Relaxed structures: ScGaAlN3

In ScGaAlN3, every Sc atom was replaced by Y or In. Each began in the structure of ScGaAlN3, and the atoms and the lattice relaxed within its symmetry.

YGaAlN3 (P3m1), relaxed in PBE (VASP):
{"group": "P3m1", "cell": {"a": 3.365, "c": 16.49}, "sites": [["Al", "1a", 0, 0, 0.0035], ["Al", "1a", 0, 0, 0.3477], ["Ga", "1a", 0, 0, 0.6541], ["Ga", "1b", "1/3", "2/3", 0.4986], ["N", "1a", 0, 0, 0.1171], ["N", "1a", 0, 0, 0.4632], ["N", "1a", 0, 0, 0.7727], ["N", "1b", "1/3", "2/3", 0.314], ["N", "1b", "1/3", "2/3", 0.6191], ["N", "1b", "1/3", "2/3", 0.9702], ["Y", "1b", "1/3", "2/3", 0.1717], ["Y", "1b", "1/3", "2/3", 0.828]]}

InGaAlN3 (P3m1), relaxed in PBE (VASP):
{"group": "P3m1", "cell": {"a": 3.297, "c": 16.257}, "sites": [["Al", "1a", 0, 0, 0.0023], ["Al", "1a", 0, 0, 0.3428], ["Ga", "1a", 0, 0, 0.6584], ["Ga", "1b", "1/3", "2/3", 0.4988], ["In", "1b", "1/3", "2/3", 0.1729], ["In", "1b", "1/3", "2/3", 0.8326], ["N", "1a", 0, 0, 0.1179], ["N", "1a", 0, 0, 0.4594], ["N", "1a", 0, 0, 0.7779], ["N", "1b", "1/3", "2/3", 0.3087], ["N", "1b", "1/3", "2/3", 0.6199], ["N", "1b", "1/3", "2/3", 0.9684]]}

YGaAlN3 (P3m1), held on the lattice of ScGaAlN3, relaxed in PBE (VASP):
{"group": "P3m1", "cell": {"a": 3.284, "c": 15.845}, "sites": [["Al", "1a", 0, 0, 0.0022], ["Al", "1a", 0, 0, 0.3471], ["Ga", "1a", 0, 0, 0.6524], ["Ga", "1b", "1/3", "2/3", 0.4975], ["N", "1a", 0, 0, 0.1172], ["N", "1a", 0, 0, 0.4642], ["N", "1a", 0, 0, 0.7722], ["N", "1b", "1/3", "2/3", 0.3154], ["N", "1b", "1/3", "2/3", 0.6194], ["N", "1b", "1/3", "2/3", 0.9712], ["Y", "1b", "1/3", "2/3", 0.1726], ["Y", "1b", "1/3", "2/3", 0.8284]]}
